Relaxed structures: SrLa2HfO6

One point defect at a time was put into SrLa2HfO6: Sr vacancy; La vacancy (site 1 of 2). The perfect cell has 40 atoms. Its lattice was held, and the atoms relaxed.

SrLa2HfO6 (R3), relaxed in r2SCAN+rVV10:
{"group": "R3", "cell": {"a": 6.01, "c": 15.049}, "sites": [["Hf", "3a", 0, 0, 0.4898], ["La", "3a", 0, 0, 0.2686], ["La", "3a", 0, 0, 0.7697], ["O", "9b", 0.0069, 0.3878, 0.2203], ["O", "9b", 0.0695, 0.6719, 0.0626], ["Sr", "3a", 0, 0, 0.9993]]}

A neutral Sr vacancy in SrLa2HfO6 (R3), 40-atom cell, spin-polarized, relaxed in r2SCAN:
{"group": "R3", "cell": {"a": 12.029, "c": 15.215}, "sites": [["Hf", "3a", 0, 0, 0.5102], ["Hf", "9b", 0.0024, 0.5017, 0.5088], ["La", "3a", 0, 0, 0.2056], ["La", "3a", 0, 0, 0.7307], ["La", "9b", 0.0077, 0.504, 0.7312], ["La", "9b", 0.1647, 0.8314, 0.565], ["O", "9b", 0.002, 0.8109, 0.7817], ["O", "9b", 0.0037, 0.3079, 0.7791], ["O", "9b", 0.0204, 0.8568, 0.4498], ["O", "9b", 0.0361, 0.7007, 0.9387], ["O", "9b", 0.0361, 0.2152, 0.9402], ["O", "9b", 0.1345, 0.002, 0.6052], ["O", "9b", 0.1633, 0.4676, 0.9321], ["O", "9b", 0.1763, 0.1486, 0.1152], ["Sr", "9b", 0.0029, 0.5016, 0.0025]]}

A neutral Sr vacancy in SrLa2HfO6 (R3), 40-atom cell, spin-polarized, relaxed in PBEsol:
{"group": "R3", "cell": {"a": 11.961, "c": 15.1}, "sites": [["Hf", "3a", 0, 0, 0.5098], ["Hf", "9b", 0.0028, 0.5003, 0.5092], ["La", "3a", 0, 0, 0.2054], ["La", "3a", 0, 0, 0.7315], ["La", "9b", 0.0094, 0.5044, 0.7298], ["La", "9b", 0.1656, 0.8307, 0.5644], ["O", "9b", 0.0009, 0.8105, 0.782], ["O", "9b", 0.001, 0.3072, 0.7795], ["O", "9b", 0.0195, 0.855, 0.4504], ["O", "9b", 0.0344, 0.2138, 0.9401], ["O", "9b", 0.0362, 0.7019, 0.9395], ["O", "9b", 0.1337, 0.0009, 0.6061], ["O", "9b", 0.1669, 0.4705, 0.9325], ["O", "9b", 0.1767, 0.1486, 0.1144], ["Sr", "9b", 0.0042, 0.5023, 0.0015]]}

A neutral Sr vacancy in SrLa2HfO6 (R3), 40-atom cell, spin-polarized, relaxed in r2SCAN+rVV10:
{"group": "R3", "cell": {"a": 12.019, "c": 15.049}, "sites": [["Hf", "3a", 0, 0, 0.5107], ["Hf", "9b", 0.002, 0.5012, 0.5081], ["La", "3a", 0, 0, 0.2039], ["La", "3a", 0, 0, 0.7333], ["La", "9b", 0.0067, 0.5038, 0.7323], ["La", "9b", 0.1648, 0.8302, 0.5679], ["O", "9b", 0.0016, 0.8098, 0.7812], ["O", "9b", 0.0028, 0.3076, 0.7789], ["O", "9b", 0.0208, 0.8567, 0.4503], ["O", "9b", 0.0369, 0.2126, 0.9401], ["O", "9b", 0.0372, 0.6994, 0.938], ["O", "9b", 0.1343, 0.0015, 0.6063], ["O", "9b", 0.1638, 0.468, 0.9316], ["O", "9b", 0.1771, 0.1473, 0.1115], ["Sr", "9b", 0.0032, 0.5013, 0.0028]]}

A neutral La vacancy (site 1 of 2) in SrLa2HfO6 (R3), 40-atom cell, spin-polarized, relaxed in r2SCAN:
{"group": "R3", "cell": {"a": 12.029, "c": 15.215}, "sites": [["Hf", "3a", 0, 0, 0.5097], ["Hf", "9b", 0.0031, 0.5098, 0.5054], ["La", "3a", 0, 0, 0.728], ["La", "9b", 0.1638, 0.3339, 0.5671], ["La", "9b", 0.1675, 0.3351, 0.0728], ["O", "9b", 0.0035, 0.3068, 0.7819], ["O", "9b", 0.0255, 0.8609, 0.4486], ["O", "9b", 0.0313, 0.6872, 0.9267], ["O", "9b", 0.0432, 0.2026, 0.9425], ["O", "9b", 0.1307, 0.4221, 0.9411], ["O", "9b", 0.1373, 0.0057, 0.6024], ["O", "9b", 0.1515, 0.6706, 0.4504], ["O", "9b", 0.1764, 0.7044, 0.7603], ["Sr", "3a", 0, 0, 0.0199], ["Sr", "9b", 0.0028, 0.5028, 0.0041]]}

A neutral La vacancy (site 1 of 2) in SrLa2HfO6 (R3), 40-atom cell, spin-polarized, relaxed in PBEsol:
{"group": "R3", "cell": {"a": 11.961, "c": 15.1}, "sites": [["Hf", "3a", 0, 0, 0.5098], ["Hf", "9b", 0.0029, 0.5087, 0.5053], ["La", "3a", 0, 0, 0.7283], ["La", "9b", 0.1641, 0.3342, 0.5656], ["La", "9b", 0.1678, 0.8322, 0.0703], ["O", "9b", 0.0021, 0.3061, 0.7813], ["O", "9b", 0.0258, 0.86, 0.4488], ["O", "9b", 0.0325, 0.691, 0.9298], ["O", "9b", 0.0407, 0.1995, 0.9422], ["O", "9b", 0.1271, 0.4197, 0.9408], ["O", "9b", 0.1362, 0.0041, 0.6034], ["O", "9b", 0.1518, 0.6716, 0.4505], ["O", "9b", 0.1765, 0.7023, 0.762], ["Sr", "3a", 0, 0, 0.0208], ["Sr", "9b", 0.0021, 0.5026, 0.0029]]}

A neutral La vacancy (site 1 of 2) in SrLa2HfO6 (R3), 40-atom cell, spin-polarized, relaxed in r2SCAN+rVV10:
{"group": "R3", "cell": {"a": 12.019, "c": 15.049}, "sites": [["Hf", "3a", 0, 0, 0.5105], ["Hf", "9b", 0.0012, 0.5107, 0.5057], ["La", "3a", 0, 0, 0.7291], ["La", "9b", 0.1616, 0.8281, 0.0883], ["La", "9b", 0.1683, 0.3367, 0.573], ["O", "9b", 0.0019, 0.3125, 0.7902], ["O", "9b", 0.0141, 0.7053, 0.2329], ["O", "9b", 0.0277, 0.8642, 0.4489], ["O", "9b", 0.0565, 0.2111, 0.9447], ["O", "9b", 0.1388, 0.0038, 0.6046], ["O", "9b", 0.1537, 0.4294, 0.9489], ["O", "9b", 0.1555, 0.6733, 0.4542], ["O", "9b", 0.1768, 0.7206, 0.7404], ["Sr", "3a", 0, 0, 0.0118], ["Sr", "9b", 0.0092, 0.4984, 0.0068]]}
